Relaxed structures: Pd2Se3S

In Pd2Se3S, one S atom in 4 was replaced by Te or I. All runs used one cell of 24 atoms, in which the atoms and the lattice relaxed.

Pd2Se3S (P21), relaxed in rev-vdW-DF2 (VASP):
{"group": "P2_1", "cell": {"a": 5.897, "b": 5.808, "c": 7.181, "beta": 90.75}, "sites": [["Pd", "2a", 0.2502, 0.9964, 0.0026], ["Pd", "2a", 0.2585, 0.5088, 0.4989], ["S", "2a", 0.3668, 0.892, 0.5852], ["Se", "2a", 0.1346, 0.6057, 0.1047], ["Se", "2a", 0.1353, 0.1127, 0.4046], ["Se", "2a", 0.365, 0.3844, 0.8931]]}

Te substituting for S in Pd2Se3S (P21), 1 in 4, relaxed in rev-vdW-DF2 (VASP):
24
Lattice="-5.9618 5.8803 -0.0153 5.9476 5.8661 0.0491 -0.046 -5.8946 -7.1763" pbc="T T T"
Pd -1.54 -0.021 -7.14
Se -0.871 -3.614 -6.452
Se -3.834 0.604 -6.458
Se 2.143 0.676 -6.415
Se -0.831 2.263 -6.424
Te -3.817 3.557 -4.452
Se -0.85 -0.645 -4.21
Se -0.811 5.215 -4.235
S 2.167 3.599 -4.137
Pd 1.485 0.048 -3.563
Pd -1.465 2.89 -3.545
Pd 4.357 2.887 -3.507
Pd 1.508 5.804 -3.484
S -2.238 6.512 -2.99
S -2.211 0.671 -2.946
Se 0.847 2.331 -2.793
Se 0.676 8.055 -2.755
Se -2.186 3.622 -0.777
Se -5.181 5.223 -0.804
Se 3.78 3.59 -0.731
Se 0.786 5.233 -0.702
Pd 1.483 2.931 0.016
Pd 4.452 5.873 0.01
Pd 1.473 8.812 -0.039

I substituting for S in Pd2Se3S (P21), 1 in 4, relaxed in rev-vdW-DF2 (VASP):
24
Lattice="-5.9421 5.8587 0.0187 5.9546 5.8722 -0.0526 0.0327 -5.8432 -7.1781" pbc="T T T"
Pd -1.457 0.027 -7.134
Se -0.755 -3.556 -6.519
Se -3.745 0.655 -6.457
Se 2.25 0.718 -6.485
Se -0.739 2.319 -6.414
I -3.71 3.665 -4.611
Se -0.736 5.252 -4.289
Se -0.794 -0.665 -4.17
S 2.236 3.613 -4.229
Pd -1.376 2.893 -3.628
Pd 1.562 5.817 -3.552
Pd 1.528 0.089 -3.52
Pd 4.4 2.902 -3.476
S -2.162 0.702 -2.962
S -2.154 6.51 -2.966
Se 0.896 2.371 -2.841
Se 0.613 7.882 -2.526
Se -2.194 3.627 -0.777
Se 3.804 3.591 -0.83
Se -5.16 5.204 -0.796
Se 0.77 5.265 -0.785
Pd 1.485 2.92 -0.182
Pd 4.463 5.888 -0.121
Pd 1.484 8.804 -0.095
